Relaxed structures: AlB2N3

Films of AlB2N3 with (100) faces were cut to different thicknesses. Each has the bulk's composition, and bare surfaces. Indices refer to the conventional cell of the ordered crystal (Imm2). On the cubic axes of the simpler crystal in which B and Al aren't told apart, (100) is of the type {110}. The in-plane lattice was held at the bulk's, and all atoms relaxed.

The (100) surface of AlB2N3 (Imm2), 4.1 Å film, relaxed in PBE (GPAW):
18
Lattice="3.9384 0 0 0 8.2164 0 0 0 15.7336" pbc="T T F"
N 1.315 4.108 6.436
Al 1.88 0 6.518
N 0.968 1.575 6.529
N 0.968 6.641 6.529
B 1.789 2.769 6.747
B 1.789 5.448 6.747
N 3.252 0 7.867
B 0.051 1.389 7.867
N 2.899 2.592 7.867
Al 0.015 4.108 7.867
N 2.899 5.625 7.867
B 0.051 6.827 7.867
B 1.789 2.769 8.987
B 1.789 5.448 8.987
Al 1.88 0 9.216
N 0.968 1.575 9.205
N 0.968 6.641 9.205
N 1.315 4.108 9.298

The (100) surface of AlB2N3 (Imm2), 5.5 Å film, relaxed in PBE (GPAW):
24
Lattice="3.9384 0 0 0 8.2164 0 0 0 17.1004" pbc="T T F"
Al 1.808 0 6.542
N 1.363 4.108 6.47
N 0.958 1.598 6.573
N 0.958 6.619 6.573
B 1.815 2.764 6.829
B 1.815 5.452 6.829
Al 0.021 4.108 7.749
N 3.206 0 7.765
B 3.933 1.394 7.777
B 3.933 6.823 7.777
N 2.895 2.588 7.868
N 2.895 5.629 7.868
N 0.926 1.52 9.232
N 0.926 6.696 9.232
B 1.964 2.715 9.323
N 1.236 4.108 9.336
B 1.964 5.502 9.323
Al 1.99 0 9.351
B 3.784 1.344 10.272
B 3.784 6.873 10.272
N 2.927 2.511 10.527
N 2.927 5.706 10.527
N 3.332 0 10.631
Al 3.777 4.108 10.559

The (100) surface of AlB2N3 (Imm2), 6.8 Å film, relaxed in PBE (GPAW):
30
Lattice="3.9384 0 0 0 8.2164 0 0 0 18.4672" pbc="T T F"
N 1.374 4.108 6.441
Al 1.811 0 6.514
N 0.953 1.598 6.587
N 0.953 6.618 6.587
B 1.808 2.764 6.821
B 1.808 5.453 6.821
Al 0.007 4.108 7.734
N 3.217 0 7.76
B 0.014 1.398 7.851
N 2.881 2.588 7.898
N 2.881 5.628 7.898
B 0.014 6.818 7.851
Al 2.023 0 9.234
N 0.885 1.514 9.234
B 1.943 2.726 9.234
N 1.186 4.108 9.234
B 1.943 5.49 9.234
N 0.885 6.702 9.234
B 0.014 1.398 10.617
N 2.881 2.588 10.569
N 2.881 5.628 10.569
B 0.014 6.818 10.617
N 3.217 0 10.707
Al 0.007 4.108 10.733
B 1.808 2.764 11.647
B 1.808 5.453 11.647
N 0.953 1.598 11.881
N 0.953 6.618 11.881
Al 1.811 0 11.953
N 1.374 4.108 12.027

The (100) surface of AlB2N3 (Imm2), 8.2 Å film, relaxed in PBE (GPAW):
36
Lattice="3.9384 0 0 0 8.2164 0 0 0 19.8341" pbc="T T F"
N 1.388 4.108 6.444
Al 1.808 0 6.505
N 0.957 1.601 6.599
N 0.957 6.615 6.599
B 1.817 2.763 6.836
B 1.817 5.454 6.836
N 3.21 0 7.744
Al 0.009 4.108 7.717
B 0.005 1.4 7.849
B 0.005 6.817 7.849
N 2.885 2.587 7.909
N 2.885 5.63 7.909
Al 1.988 0 9.213
N 0.877 1.522 9.247
N 1.207 4.108 9.222
N 0.877 6.695 9.247
B 1.947 2.719 9.278
B 1.947 5.498 9.278
N 3.177 0 10.612
B 3.916 1.389 10.556
N 2.846 2.587 10.587
Al 0.019 4.108 10.621
N 2.846 5.63 10.587
B 3.916 6.827 10.556
N 0.916 1.521 11.925
N 0.916 6.695 11.925
B 1.974 2.708 11.985
B 1.974 5.508 11.985
Al 1.978 0 12.117
N 1.241 4.108 12.09
B 3.786 1.345 12.998
B 3.786 6.871 12.998
N 2.926 2.507 13.235
N 2.926 5.709 13.235
Al 3.777 4.108 13.329
N 3.358 0 13.39
